Relaxed structures: BaRh2F12

Sheets with different numbers of (001) layers were taken from layered BaRh2F12, stacked as in the bulk. Indices refer to the conventional cell of the ordered crystal (P-1). Each sheet stands free in vacuum, and its atoms and in-plane lattice relaxed.

BaRh2F12 (P-1), spin-polarized, relaxed in r2SCAN+D3(BJ) (our DFT code):
{"group": "P-1", "cell": {"a": 4.872, "b": 4.934, "c": 8.817, "alpha": 92.03, "beta": 101.99, "gamma": 97.25}, "sites": [["Ba", "1c", 0, 0.5, 0], ["F", "2i", 0.0404, 0.3251, 0.304], ["F", "2i", 0.1532, 0.175, 0.6232], ["F", "2i", 0.2205, 0.0344, 0.91], ["F", "2i", 0.3372, 0.8736, 0.2228], ["F", "2i", 0.3979, 0.74, 0.5573], ["F", "2i", 0.4634, 0.6167, 0.8532], ["Rh", "2i", 0.3123, 0.8958, 0.7262]]}

BaRh2F12 (P-1), spin-polarized, relaxed in rVV10 (our DFT code):
{"group": "P-1", "cell": {"a": 4.894, "b": 4.908, "c": 8.887, "alpha": 92.14, "beta": 101.78, "gamma": 97.46}, "sites": [["Ba", "1c", 0, 0.5, 0], ["F", "2i", 0.0415, 0.3349, 0.3071], ["F", "2i", 0.1534, 0.1751, 0.617], ["F", "2i", 0.2187, 0.0357, 0.9112], ["F", "2i", 0.328, 0.8784, 0.2252], ["F", "2i", 0.4002, 0.7395, 0.549], ["F", "2i", 0.4655, 0.609, 0.8498], ["Rh", "2i", 0.3132, 0.8942, 0.7234]]}

BaRh2F12 (P-1), spin-polarized, relaxed in LDA (SIESTA):
{"group": "P-1", "cell": {"a": 4.714, "b": 4.715, "c": 8.501, "alpha": 101.62, "beta": 92.54, "gamma": 97.67}, "sites": [["Ba", "1g", 0, 0.5, 0.5], ["F", "2i", 0.0925, 0.9624, 0.3423], ["F", "2i", 0.1609, 0.4494, 0.1872], ["F", "2i", 0.2332, 0.8928, 0.0346], ["F", "2i", 0.3197, 0.3439, 0.8865], ["F", "2i", 0.3897, 0.8159, 0.7316], ["F", "2i", 0.4672, 0.2717, 0.5851], ["Rh", "2i", 0.3889, 0.8135, 0.2184]]}

A sheet of BaRh2F12 (P-1), 1 layer, spin-polarized, relaxed in r2SCAN+D3(BJ) (our DFT code):
15
Lattice="4.8735 -0.002 0 -0.6363 4.8977 0 0 0 20.8297" pbc="T T F"
F 3.215 0.893 6.616
F 1.604 2.97 7.126
F 0.856 0.497 7.79
Rh 2.371 1.578 8.049
F 3.827 2.699 8.486
F 3.051 0.158 9.164
F 1.485 2.168 9.619
Ba -0.044 4.397 10.415
F 3.937 1.726 11.211
F 2.371 3.735 11.666
F 1.595 1.195 12.344
Rh 3.051 2.316 12.78
F -0.307 3.399 13.04
F 3.818 0.924 13.704
F 2.207 3.001 14.214

A sheet of BaRh2F12 (P-1), 1 layer, spin-polarized, relaxed in rVV10 (our DFT code):
15
Lattice="4.8844 -0.0041 0 -0.6399 4.8841 0 0 0 20.8297" pbc="T T F"
F 3.248 0.88 6.532
F 1.605 2.973 7.043
F 0.848 0.458 7.747
Rh 2.38 1.57 8.003
F 3.875 2.686 8.453
F 3.073 0.132 9.137
F 1.476 2.172 9.61
Ba -0.046 4.384 10.415
F 3.956 1.708 11.219
F 2.359 3.749 11.693
F 1.557 1.194 12.377
Rh 3.052 2.31 12.827
F -0.3 3.426 13.083
F 3.827 0.907 13.786
F 2.185 3 14.297

A sheet of BaRh2F12 (P-1), 1 layer, spin-polarized, relaxed in LDA (SIESTA):
15
Lattice="4.6821 -0.0224 0 -0.6319 4.6359 0 0 0 20.8297" pbc="T T F"
F 3.099 0.786 6.576
F 1.546 2.878 7.153
F 0.761 0.426 7.811
Rh 2.289 1.47 8.052
F 3.808 2.486 8.461
F 2.951 0.026 9.111
F 1.462 2.055 9.672
Ba -0.061 4.16 10.415
F 3.731 1.605 11.158
F 2.242 3.635 11.718
F 1.385 1.175 12.369
Rh 2.904 2.19 12.778
F -0.25 3.257 13.019
F 3.647 0.783 13.677
F 2.094 2.875 14.254

A sheet of BaRh2F12 (P-1), 2 layers, spin-polarized, relaxed in r2SCAN+D3(BJ) (our DFT code):
30
Lattice="4.8725 0.0018 0 -0.6325 4.8938 0 0 0 29.5095" pbc="T T F"
F 3.237 0.824 6.64
F 1.626 2.902 7.145
F 0.878 0.431 7.817
Rh 2.393 1.512 8.072
F 3.85 2.634 8.505
F 3.073 0.096 9.189
F 1.508 2.107 9.641
Ba -0.018 4.332 10.439
F 3.954 1.673 11.223
F 2.399 3.684 11.697
F 1.613 1.15 12.359
Rh 3.077 2.257 12.8
F -0.272 3.325 13.058
F 3.839 0.843 13.699
F 2.248 2.937 14.245
F 1.368 0.383 15.265
F -0.222 2.477 15.811
F 3.256 4.889 16.452
Rh 0.539 1.062 16.71
F 2.004 2.169 17.151
F 0.586 4.529 17.813
F 4.536 1.648 18.287
Ba 3.002 3.881 19.071
F 2.108 1.213 19.868
F 0.544 3.224 20.32
F 4.639 0.687 21.004
Rh 1.223 1.807 21.437
F 2.739 2.889 21.693
F 1.99 0.418 22.364
F 0.379 2.496 22.869

A sheet of BaRh2F12 (P-1), 2 layers, spin-polarized, relaxed in rVV10 (our DFT code):
30
Lattice="4.8907 -0.0005 0 -0.6372 4.8711 0 0 0 29.5095" pbc="T T F"
F 3.253 0.826 6.523
F 1.625 2.929 7.034
F 0.858 0.419 7.747
Rh 2.396 1.525 7.996
F 3.898 2.634 8.436
F 3.083 0.084 9.13
F 1.499 2.136 9.604
Ba -0.038 4.335 10.407
F 3.979 1.684 11.184
F 2.373 3.718 11.706
F 1.563 1.181 12.358
Rh 3.074 2.264 12.81
F -0.288 3.37 13.08
F 3.843 0.843 13.743
F 2.222 2.922 14.318
F 1.407 0.38 15.192
F -0.214 2.459 15.767
F 3.28 4.804 16.429
Rh 0.554 1.038 16.699
F 2.066 2.122 17.152
F 0.618 4.455 17.804
F 4.54 1.618 18.325
Ba 3.029 3.838 19.103
F 2.129 1.167 19.906
F 0.545 3.218 20.379
F 4.622 0.668 21.073
Rh 1.233 1.778 21.514
F 2.771 2.884 21.763
F 2.003 0.374 22.476
F 0.375 2.476 22.986

A sheet of BaRh2F12 (P-1), 2 layers, spin-polarized, relaxed in LDA (SIESTA):
30
Lattice="4.7056 -0.0128 0 -0.6254 4.6525 0 0 0 29.5095" pbc="T T F"
F 3.131 0.8 6.772
F 1.576 2.897 7.339
F 0.789 0.445 8
Rh 2.317 1.49 8.242
F 3.835 2.509 8.649
F 2.974 0.045 9.303
F 1.481 2.08 9.853
Ba -0.045 4.189 10.593
F 3.771 1.652 11.304
F 2.269 3.665 11.903
F 1.416 1.211 12.516
Rh 2.941 2.208 12.937
F -0.243 3.262 13.199
F 3.679 0.783 13.813
F 2.148 2.826 14.46
F 1.335 0.317 15.05
F -0.196 2.361 15.696
F 3.101 4.535 16.311
Rh 0.542 0.936 16.573
F 2.067 1.933 16.994
F 0.589 4.131 17.606
F 4.418 1.479 18.205
Ba 2.902 3.608 18.917
F 2.002 1.063 19.657
F 0.509 3.099 20.206
F 4.354 0.622 20.861
Rh 1.166 1.654 21.268
F 2.694 2.699 21.51
F 1.907 0.247 22.17
F 0.352 2.344 22.738
